CdAu2Al (Cm)

CdAu2Al was built from MgAu2Al (Cm) by replacing Mg by Cd.

Method
Our DFT code relaxed the cell in r2SCAN, with our DFT code's soft PAW datasets, plane waves to 500 eV, Gaussian smearing of 0.1 eV. A copy was also relaxed with PBEsol (our DFT code).

Computing times, on virtual CPUs of a shared AMD EPYC server
Method | k-points | One run
r2SCAN (our DFT code) | 13×13×9 | 2.2 min on 1 CPU
r2SCAN (VASP) | 13×13×9 | not given
PBEsol (our DFT code) | 13×13×9 | 87 s on 1 CPU
r2SCAN+SOC (our DFT code) | 13×13×9 | 2.7 min on 8 CPUs
HSE06 (our DFT code) | 11×11×7 | 58 s on 6 CPUs
HISS+SOC (our DFT code) | 11×11×7 | 3.3 min on 16 CPUs
One run is the wall time to compute the 4-atom cell from scratch, at fixed geometry with those k-points, plus any analysis of its bands, orbitals and charges, which differs between methods.

A machine-learned potential finds that this structure, once disturbed, distorts and gains at least 18 meV per atom. The plasma energy is the unscreened one, from the bands' slopes on the Fermi surface, which was sampled on a fine grid of its own, and not on the k-mesh. It is not the plasmon's energy, which is shifted by transitions between bands. Among metals that have been measured, Drude fits to optical data mostly come within 10% of such values for simple and noble metals. They are up to about 40% lower for transition metals and their compounds, and lower still for strongly correlated ones. The mean over directions is a root mean square. Spin-orbit coupling can matter with Au: in tests on metals with 5d elements, it lowered the plasma energy by 5% typically and 17% at most. The product ρλ of resistivity and mean free path follows from the Fermi surface alone, which was sampled on a fine grid of its own, and not on the k-mesh. It assumes one mean free path λ for all electrons, and gives neither ρ nor λ by itself. The smaller it is, the less resistivity a thin film's or wire's surfaces add. As a guide to real films it is rough: among metals that have been measured, fits to resistivity against thickness match it for some, and are larger for most, at times tenfold. The mean over directions is a harmonic one. Spin-orbit coupling can matter with Au: in tests on W and Pt, it raised ρλ by 10 to 25%.

Structure
Monoclinic, Cm (No. 8), with a = 9.335 Å, b = 3.478 Å, c = 4.569 Å, β = 105.2°
Cd 2a (0.996, 0, 0.984)
Al 2a (0.238, 0, 0.643)
Au 2a (0.745, 0, 0.182), 2a (0.508, 0, 0.503)

Properties
Formation energy (eV/atom): r2SCAN gives −0.208, PBEsol gives −0.229
Volume per atom (Å³): r2SCAN gives 17.90, PBEsol gives 17.44
Drude plasma energy (mean over directions), in eV: r2SCAN gives 7.12, PBEsol gives 7.00
Resistivity times mean free path, ρλ (mean over directions), in 10⁻¹⁶ Ω m²: r2SCAN gives 12.3, PBEsol gives 12.2

It has no band gap in r2SCAN. It has none in HSE06 or HISS+SOC either.

Stability
At 0 K, PBEsol finds no imaginary vibration at the zone centre, though the machine-learned potential PET-OMAD-S finds a vibration that is very soft or unstable.